Relaxed structures: Hf4NiSn

Films of Hf4NiSn with (101) faces were cut to different thicknesses. Each has the bulk's composition, and bare surfaces. The in-plane lattice was held at the bulk's, and all atoms relaxed.

Hf4NiSn (P4/mcc), relaxed in r2SCAN+rVV10:
{"group": "P4/mcc", "cell": {"a": 6.621, "c": 5.449}, "sites": [["Hf", "8m", 0.1393, 0.3231, 0], ["Ni", "2a", 0, 0, 0.25], ["Sn", "2c", 0.5, 0.5, 0.25]]}

The (101) surface of Hf4NiSn (P4/mcc), 4.2 Å film, relaxed in r2SCAN:
12
Lattice="6.6434 0 0 0 8.6085 0 0 0 16.028" pbc="T T F"
Sn 3.355 3.496 6.298
Hf 1.082 5.508 6.749
Hf 4.21 0.695 6.951
Ni 0.018 7.921 7.198
Hf 4.428 6.086 7.362
Hf 1.136 1.691 7.536
Hf 5.507 3.417 8.492
Hf 2.215 7.63 8.666
Ni 6.625 5.795 8.83
Hf 2.433 4.413 9.077
Hf 5.561 8.208 9.279
Sn 3.289 1.611 9.73

The (101) surface of Hf4NiSn (P4/mcc), 4.2 Å film, relaxed in PBEsol:
12
Lattice="6.5814 0 0 0 8.5428 0 0 0 16.028" pbc="T T F"
Sn 3.328 3.461 6.324
Hf 1.064 5.422 6.756
Hf 4.16 0.674 6.952
Ni 0.004 7.837 7.18
Hf 4.384 6.042 7.375
Hf 1.113 1.673 7.564
Hf 5.469 3.396 8.464
Hf 2.197 7.569 8.653
Ni 6.578 5.774 8.848
Hf 2.421 4.394 9.076
Hf 5.518 8.189 9.272
Sn 3.253 1.608 9.704

The (101) surface of Hf4NiSn (P4/mcc), 4.2 Å film, relaxed in r2SCAN+rVV10:
12
Lattice="6.6206 0 0 0 8.5755 0 0 0 16.028" pbc="T T F"
Sn 3.347 3.482 6.304
Hf 1.078 5.484 6.745
Hf 4.198 0.689 6.949
Ni 0.013 7.888 7.197
Hf 4.415 6.064 7.36
Hf 1.128 1.686 7.532
Hf 5.492 3.402 8.496
Hf 2.205 7.599 8.668
Ni 6.607 5.775 8.831
Hf 2.422 4.399 9.079
Hf 5.542 8.179 9.283
Sn 3.273 1.606 9.724

The (101) surface of Hf4NiSn (P4/mcc), 6.3 Å film, relaxed in r2SCAN:
18
Lattice="6.6434 0 0 0 8.6085 0 0 0 18.1263" pbc="T T F"
Sn 3.348 3.337 6.484
Hf 4.427 0.491 6.712
Hf 1.098 5.469 6.826
Ni 6.523 7.682 7.158
Hf 0.87 1.42 7.417
Hf 4.479 6.037 7.526
Hf 5.67 3.394 8.709
Hf 2.28 7.54 8.813
Sn 3.272 1.679 9.063
Ni 0.01 5.983 9.063
Hf 2.28 4.425 9.313
Hf 5.67 8.571 9.417
Hf 4.479 5.928 10.6
Hf 0.87 1.937 10.71
Ni 6.523 4.284 10.968
Hf 1.098 6.496 11.3
Hf 4.427 2.866 11.414
Sn 3.348 0.02 11.643

The (101) surface of Hf4NiSn (P4/mcc), 6.3 Å film, relaxed in PBEsol:
18
Lattice="6.5814 0 0 0 8.5428 0 0 0 18.1263" pbc="T T F"
Sn 3.332 3.295 6.51
Hf 4.354 0.453 6.74
Hf 1.094 5.363 6.857
Ni 6.482 7.605 7.173
Hf 0.85 1.424 7.437
Hf 4.429 5.974 7.545
Hf 5.619 3.375 8.705
Hf 2.261 7.488 8.792
Sn 3.243 1.666 9.063
Ni 0.02 5.937 9.063
Hf 2.261 4.386 9.335
Hf 5.619 8.499 9.422
Hf 4.429 5.901 10.582
Hf 0.85 1.907 10.69
Ni 6.482 4.269 10.953
Hf 1.094 6.511 11.269
Hf 4.354 2.878 11.387
Sn 3.332 0.036 11.616

The (101) surface of Hf4NiSn (P4/mcc), 6.3 Å film, relaxed in r2SCAN+rVV10:
18
Lattice="6.6206 0 0 0 8.5755 0 0 0 18.1263" pbc="T T F"
Sn 3.341 3.325 6.491
Hf 4.404 0.486 6.713
Hf 1.093 5.438 6.825
Ni 6.505 7.652 7.161
Hf 0.868 1.422 7.413
Hf 4.464 6.013 7.529
Hf 5.651 3.38 8.71
Hf 2.269 7.512 8.811
Sn 3.261 1.672 9.063
Ni 0.011 5.96 9.063
Hf 2.269 4.408 9.315
Hf 5.651 8.539 9.416
Hf 4.464 5.906 10.598
Hf 0.868 1.923 10.713
Ni 6.505 4.268 10.965
Hf 1.093 6.482 11.301
Hf 4.404 2.858 11.413
Sn 3.341 0.019 11.635

The (101) surface of Hf4NiSn (P4/mcc), 8.4 Å film, relaxed in r2SCAN:
24
Lattice="6.6434 0 0 0 8.6085 0 0 0 20.2245" pbc="T T F"
Sn 3.461 3.286 6.496
Hf 4.319 0.294 6.689
Hf 1.039 5.285 6.891
Ni 6.517 7.613 7.148
Hf 0.888 1.411 7.362
Hf 4.49 5.94 7.669
Hf 2.208 7.526 8.684
Hf 5.778 3.344 8.778
Sn 3.316 1.709 8.962
Ni 0.012 5.896 9.089
Hf 2.241 4.387 9.409
Hf 5.677 8.512 9.418
Hf 0.966 1.703 10.806
Hf 4.402 5.828 10.816
Ni 6.632 4.319 11.135
Sn 3.327 8.506 11.262
Hf 0.865 6.871 11.446
Hf 4.436 2.689 11.54
Hf 2.153 4.275 12.556
Hf 5.756 0.196 12.862
Ni 0.126 2.602 13.077
Hf 5.604 4.93 13.334
Hf 2.324 1.313 13.536
Sn 3.183 6.929 13.729

The (101) surface of Hf4NiSn (P4/mcc), 8.4 Å film, relaxed in PBEsol:
24
Lattice="6.5814 0 0 0 8.5428 0 0 0 20.2245" pbc="T T F"
Sn 3.43 3.261 6.518
Hf 4.234 0.274 6.718
Hf 1.025 5.215 6.921
Ni 6.444 7.538 7.171
Hf 0.879 1.4 7.378
Hf 4.419 5.885 7.695
Hf 2.16 7.487 8.692
Hf 5.724 3.319 8.751
Sn 3.287 1.705 8.981
Ni 0.005 5.861 9.112
Hf 2.217 4.364 9.424
Hf 5.627 8.444 9.429
Hf 0.954 1.693 10.795
Hf 4.364 5.773 10.801
Ni 6.577 4.276 11.112
Sn 3.295 8.432 11.243
Hf 4.421 2.65 11.532
Hf 0.858 6.818 11.473
Hf 2.162 4.252 12.53
Hf 5.702 0.195 12.847
Ni 0.137 2.599 13.054
Hf 5.556 4.922 13.303
Hf 2.347 1.32 13.506
Sn 3.151 6.876 13.706

The (101) surface of Hf4NiSn (P4/mcc), 8.4 Å film, relaxed in r2SCAN+rVV10:
24
Lattice="6.6206 0 0 0 8.5755 0 0 0 20.2245" pbc="T T F"
Sn 3.454 3.277 6.504
Hf 4.299 0.293 6.691
Hf 1.04 5.261 6.892
Ni 6.499 7.585 7.155
Hf 0.884 1.412 7.363
Hf 4.474 5.919 7.676
Hf 2.199 7.498 8.691
Hf 5.758 3.331 8.777
Sn 3.304 1.701 8.966
Ni 0.013 5.876 9.094
Hf 2.234 4.369 9.411
Hf 5.657 8.48 9.421
Hf 0.963 1.696 10.803
Hf 4.386 5.806 10.813
Ni 6.607 4.3 11.13
Sn 3.317 8.475 11.259
Hf 0.863 6.845 11.447
Hf 4.422 2.678 11.534
Hf 2.146 4.257 12.549
Hf 5.736 0.188 12.862
Ni 0.122 2.591 13.069
Hf 5.58 4.915 13.332
Hf 2.321 1.307 13.533
Sn 3.167 6.899 13.721
